Crystal record: BaMgAu2Sn (I-4m2)

This crystal was derived from SrMgAu2Sn (I-4m2) by replacing Sr by Ba.

The geometry is from r2SCAN (our DFT code, 500 eV cutoff) under symmetry constraints. Values from the hybrid HSE06 (our DFT code), PBEsol (our DFT code) and the machine-learned potential SevenNet-0 follow a separate relaxation.

Computing times, on virtual CPUs of a shared Intel Xeon server
Method | k-points | One run
r2SCAN (our DFT code) | 9×9×9 | 2.3 min on 1 CPU
r2SCAN (VASP) | 9×9×9 | not given
PBEsol (our DFT code) | 9×9×9 | 70 s on 1 CPU
TPSS (VASP) | 9×9×9 | not given
OFR2 (VASP) | 9×9×9 | not given
HISS (our DFT code) | 7×7×7 | 91 s on 6 CPUs
HSE06 (our DFT code) | 7×7×7 | 80 s on 6 CPUs
SevenNet-0 | n/a | under 1 s on 1 CPU
One run is the wall time to compute the 5-atom cell from scratch, at fixed geometry with those k-points, plus any analysis of its bands, orbitals and charges, which differs between methods.

HSE06 tends to make a metal's bands too wide and its moments too large, so a GGA is often nearer to measurement. The density of states is a broadened average over interpolated bands, and can be 20% or more from the value at the Fermi level itself.

Property | r2SCAN | HSE06 | PBEsol | SevenNet-0
Formation energy (eV/atom) | −0.674 | −0.632 | −0.642 | −0.665
Volume per atom (Å³) | 25.57 | 25.74 | 24.87 | 26.40
Bulk modulus (GPa) | n/a | 58 | 64 | 51
Density of states at E_F (states/eV per atom) | 0.47 | 0.38 | 0.53 | n/a
Shear modulus (GPa) | n/a | 20 | 20 | 13
Debye temperature from elasticity (K) | n/a | 173 | 170 | 140
Highest phonon at Γ (cm⁻¹) | 199 | 196 | 208 | 175

It has no band gap in r2SCAN. It has none in HISS or HSE06 either.

At 0 K, r2SCAN finds no imaginary vibration at the zone centre.

The crystal is tetragonal (I-4m2). Its primitive cell in extended XYZ format, in Å:
5
Lattice="0 -4.6281 0 -4.6281 0 0 2.3141 -2.3141 -5.9691" pbc="T T T"
Mg 0 -2.314 -2.985
Ba 0 0 0
Sn -2.314 -4.628 -2.985
Au -2.314 -2.314 -1.421
Au 0 -4.628 -4.548